Relaxed structures: Hf5CuSn3

Hydrostatic pressure was applied to Hf5CuSn3. The atoms and the lattice relaxed at each pressure.

Hf5CuSn3 (P63/mcm), relaxed in PBEsol:
{"group": "P6_3/mcm", "cell": {"a": 8.485, "c": 5.751}, "sites": [["Cu", "2b", 0, 0, 0], ["Hf", "4d", "1/3", "2/3", 0], ["Hf", "6g", 0, 0.2625, 0.25], ["Sn", "6g", 0, 0.3872, 0.75]]}

Hf5CuSn3 (P63/mcm), at 2 GPa, relaxed in PBEsol:
{"group": "P6_3/mcm", "cell": {"a": 8.444, "c": 5.719}, "sites": [["Cu", "2b", 0, 0, 0], ["Hf", "4d", "1/3", "2/3", 0], ["Hf", "6g", 0, 0.2629, 0.25], ["Sn", "6g", 0, 0.387, 0.75]]}

Hf5CuSn3 (P63/mcm), at 4 GPa, relaxed in PBEsol:
{"group": "P6_3/mcm", "cell": {"a": 8.406, "c": 5.69}, "sites": [["Cu", "2b", 0, 0, 0], ["Hf", "4d", "1/3", "2/3", 0], ["Hf", "6g", 0, 0.2633, 0.25], ["Sn", "6g", 0, 0.3868, 0.75]]}

Hf5CuSn3 (P63/mcm), at 8 GPa, relaxed in PBEsol:
{"group": "P6_3/mcm", "cell": {"a": 8.337, "c": 5.636}, "sites": [["Cu", "2b", 0, 0, 0], ["Hf", "4d", "1/3", "2/3", 0], ["Hf", "6g", 0, 0.264, 0.25], ["Sn", "6g", 0, 0.3864, 0.75]]}
